Relaxed structures: CoPt4Pd3Si8

A uniaxial stress strained CoPt4Pd3Si8 along [100]. Positive strain is tensile. Indices refer to the conventional cell of the ordered crystal (Pm). The atoms and the rest of the lattice relaxed, so that the only stress is the imposed one.

CoPt4Pd3Si8 (Pm), relaxed in PBEsol (VASP):
{"group": "Pm", "cell": {"a": 5.492, "b": 3.504, "c": 11.895, "beta": 90.23}, "sites": [["Co", "1b", 0.9964, 0.5, 0.0973], ["Pd", "1a", 0.0073, 0, 0.9087], ["Pd", "1a", 0.5043, 0, 0.8503], ["Pd", "1b", 0.4942, 0.5, 0.1548], ["Pt", "1a", 0.4955, 0, 0.3431], ["Pt", "1a", 0.9966, 0, 0.4011], ["Pt", "1b", 0.4973, 0.5, 0.6543], ["Pt", "1b", 0.9976, 0.5, 0.5951], ["Si", "1a", 0.1633, 0, 0.1968], ["Si", "1a", 0.1772, 0, 0.7139], ["Si", "1a", 0.6758, 0, 0.5381], ["Si", "1a", 0.7059, 0, 0.0499], ["Si", "1b", 0.3125, 0.5, 0.9688], ["Si", "1b", 0.3183, 0.5, 0.4562], ["Si", "1b", 0.8201, 0.5, 0.794], ["Si", "1b", 0.8378, 0.5, 0.2776]]}

CoPt4Pd3Si8 (Pm), +1.2% uniaxial strain along [100], relaxed in r2SCAN (VASP):
{"group": "Pm", "cell": {"a": 5.586, "b": 3.494, "c": 11.946, "beta": 90.24}, "sites": [["Co", "1b", 0.9994, 0.5, 0.0981], ["Pd", "1a", 0.0048, 0, 0.9075], ["Pd", "1a", 0.5011, 0, 0.8514], ["Pd", "1b", 0.4982, 0.5, 0.1543], ["Pt", "1a", 0.4905, 0, 0.3448], ["Pt", "1a", 0.9924, 0, 0.4004], ["Pt", "1b", 0.0011, 0.5, 0.5957], ["Pt", "1b", 0.501, 0.5, 0.6531], ["Si", "1a", 0.1624, 0, 0.1989], ["Si", "1a", 0.1788, 0, 0.7142], ["Si", "1a", 0.6763, 0, 0.5369], ["Si", "1a", 0.7075, 0, 0.0487], ["Si", "1b", 0.3107, 0.5, 0.9702], ["Si", "1b", 0.3172, 0.5, 0.4574], ["Si", "1b", 0.82, 0.5, 0.7918], ["Si", "1b", 0.8385, 0.5, 0.2766]]}

CoPt4Pd3Si8 (Pm), +1.2% uniaxial strain along [100], relaxed in PBEsol (VASP):
{"group": "Pm", "cell": {"a": 5.558, "b": 3.483, "c": 11.873, "beta": 90.22}, "sites": [["Co", "1b", 0.9971, 0.5, 0.0971], ["Pd", "1a", 0.0072, 0, 0.9085], ["Pd", "1a", 0.5038, 0, 0.8505], ["Pd", "1b", 0.4946, 0.5, 0.1548], ["Pt", "1a", 0.4948, 0, 0.3436], ["Pt", "1a", 0.9961, 0, 0.401], ["Pt", "1b", 0.4977, 0.5, 0.6542], ["Pt", "1b", 0.9979, 0.5, 0.5953], ["Si", "1a", 0.1638, 0, 0.1974], ["Si", "1a", 0.1782, 0, 0.7143], ["Si", "1a", 0.6764, 0, 0.5376], ["Si", "1a", 0.7066, 0, 0.0494], ["Si", "1b", 0.3117, 0.5, 0.9692], ["Si", "1b", 0.3176, 0.5, 0.4568], ["Si", "1b", 0.8194, 0.5, 0.7934], ["Si", "1b", 0.8371, 0.5, 0.277]]}

CoPt4Pd3Si8 (Pm), +2.4% uniaxial strain along [100], relaxed in r2SCAN (VASP):
{"group": "Pm", "cell": {"a": 5.653, "b": 3.474, "c": 11.927, "beta": 90.24}, "sites": [["Co", "1b", 0.0003, 0.5, 0.0979], ["Pd", "1a", 0.0045, 0, 0.9073], ["Pd", "1a", 0.5003, 0, 0.8517], ["Pd", "1b", 0.4992, 0.5, 0.1543], ["Pt", "1a", 0.4892, 0, 0.3452], ["Pt", "1a", 0.9914, 0, 0.4003], ["Pt", "1b", 0.0019, 0.5, 0.5959], ["Pt", "1b", 0.502, 0.5, 0.6529], ["Si", "1a", 0.1627, 0, 0.1994], ["Si", "1a", 0.1795, 0, 0.7145], ["Si", "1a", 0.6766, 0, 0.5364], ["Si", "1a", 0.7082, 0, 0.0482], ["Si", "1b", 0.31, 0.5, 0.9706], ["Si", "1b", 0.3164, 0.5, 0.4579], ["Si", "1b", 0.8196, 0.5, 0.7912], ["Si", "1b", 0.8383, 0.5, 0.276]]}

CoPt4Pd3Si8 (Pm), +2.4% uniaxial strain along [100], relaxed in PBEsol (VASP):
{"group": "Pm", "cell": {"a": 5.624, "b": 3.459, "c": 11.86, "beta": 90.22}, "sites": [["Co", "1b", 0.9978, 0.5, 0.0969], ["Pd", "1a", 0.007, 0, 0.9083], ["Pd", "1a", 0.5032, 0, 0.8508], ["Pd", "1b", 0.4953, 0.5, 0.1549], ["Pt", "1a", 0.494, 0, 0.344], ["Pt", "1a", 0.9955, 0, 0.4009], ["Pt", "1b", 0.4983, 0.5, 0.654], ["Pt", "1b", 0.9984, 0.5, 0.5955], ["Si", "1a", 0.1641, 0, 0.1982], ["Si", "1a", 0.1791, 0, 0.7147], ["Si", "1a", 0.6769, 0, 0.537], ["Si", "1a", 0.7073, 0, 0.0488], ["Si", "1b", 0.311, 0.5, 0.9697], ["Si", "1b", 0.3167, 0.5, 0.4574], ["Si", "1b", 0.8189, 0.5, 0.7927], ["Si", "1b", 0.8364, 0.5, 0.2763]]}

CoPt4Pd3Si8 (Pm), +3.6% uniaxial strain along [100], relaxed in r2SCAN (VASP):
{"group": "Pm", "cell": {"a": 5.719, "b": 3.449, "c": 11.924, "beta": 90.26}, "sites": [["Co", "1b", 0.0013, 0.5, 0.0979], ["Pd", "1a", 0.004, 0, 0.907], ["Pd", "1a", 0.4993, 0, 0.852], ["Pd", "1b", 0.5004, 0.5, 0.1543], ["Pt", "1a", 0.4877, 0, 0.3456], ["Pt", "1a", 0.9902, 0, 0.4002], ["Pt", "1b", 0.003, 0.5, 0.5962], ["Pt", "1b", 0.503, 0.5, 0.6527], ["Si", "1a", 0.1629, 0, 0.2002], ["Si", "1a", 0.1802, 0, 0.7148], ["Si", "1a", 0.6768, 0, 0.5358], ["Si", "1a", 0.7089, 0, 0.0477], ["Si", "1b", 0.3093, 0.5, 0.9711], ["Si", "1b", 0.3157, 0.5, 0.4585], ["Si", "1b", 0.8192, 0.5, 0.7905], ["Si", "1b", 0.838, 0.5, 0.2755]]}

CoPt4Pd3Si8 (Pm), +3.6% uniaxial strain along [100], relaxed in PBEsol (VASP):
{"group": "Pm", "cell": {"a": 5.69, "b": 3.43, "c": 11.865, "beta": 90.23}, "sites": [["Co", "1b", 0.9986, 0.5, 0.0969], ["Pd", "1a", 0.0068, 0, 0.908], ["Pd", "1a", 0.5026, 0, 0.8511], ["Pd", "1b", 0.496, 0.5, 0.1548], ["Pt", "1a", 0.4932, 0, 0.3444], ["Pt", "1a", 0.9948, 0, 0.4007], ["Pt", "1b", 0.4989, 0.5, 0.6538], ["Pt", "1b", 0.999, 0.5, 0.5958], ["Si", "1a", 0.1645, 0, 0.1991], ["Si", "1a", 0.18, 0, 0.7151], ["Si", "1a", 0.6774, 0, 0.5363], ["Si", "1a", 0.7081, 0, 0.0481], ["Si", "1b", 0.3103, 0.5, 0.9703], ["Si", "1b", 0.3159, 0.5, 0.4582], ["Si", "1b", 0.8183, 0.5, 0.7918], ["Si", "1b", 0.8357, 0.5, 0.2757]]}

CoPt4Pd3Si8 (Pm), +3.6% uniaxial strain along [100], other dimensions held, relaxed in r2SCAN (VASP):
{"group": "Pm", "cell": {"a": 5.719, "b": 3.513, "c": 11.973, "beta": 90.25}, "sites": [["Co", "1b", 0.0025, 0.5, 0.0986], ["Pd", "1a", 0.0025, 0, 0.9065], ["Pd", "1a", 0.4976, 0, 0.8519], ["Pd", "1b", 0.5024, 0.5, 0.1542], ["Pt", "1a", 0.4847, 0, 0.346], ["Pt", "1a", 0.9876, 0, 0.4003], ["Pt", "1b", 0.0053, 0.5, 0.5963], ["Pt", "1b", 0.5054, 0.5, 0.6521], ["Si", "1a", 0.1634, 0, 0.1997], ["Si", "1a", 0.181, 0, 0.7136], ["Si", "1a", 0.677, 0, 0.5366], ["Si", "1a", 0.7102, 0, 0.0487], ["Si", "1b", 0.3081, 0.5, 0.9703], ["Si", "1b", 0.315, 0.5, 0.4575], ["Si", "1b", 0.8184, 0.5, 0.7912], ["Si", "1b", 0.8388, 0.5, 0.2765]]}

CoPt4Pd3Si8 (Pm), +3.6% uniaxial strain along [100], other dimensions held, relaxed in PBEsol (VASP):
{"group": "Pm", "cell": {"a": 5.69, "b": 3.504, "c": 11.895, "beta": 90.23}, "sites": [["Co", "1b", 0.9996, 0.5, 0.0975], ["Pd", "1a", 0.0054, 0, 0.9075], ["Pd", "1a", 0.501, 0, 0.851], ["Pd", "1b", 0.4978, 0.5, 0.1547], ["Pt", "1a", 0.4904, 0, 0.3447], ["Pt", "1a", 0.9924, 0, 0.4008], ["Pt", "1b", 0.0011, 0.5, 0.5958], ["Pt", "1b", 0.5011, 0.5, 0.6532], ["Si", "1a", 0.165, 0, 0.1982], ["Si", "1a", 0.1808, 0, 0.7136], ["Si", "1a", 0.6777, 0, 0.5375], ["Si", "1a", 0.7096, 0, 0.0496], ["Si", "1b", 0.309, 0.5, 0.9692], ["Si", "1b", 0.3151, 0.5, 0.4568], ["Si", "1b", 0.8174, 0.5, 0.7929], ["Si", "1b", 0.8365, 0.5, 0.277]]}
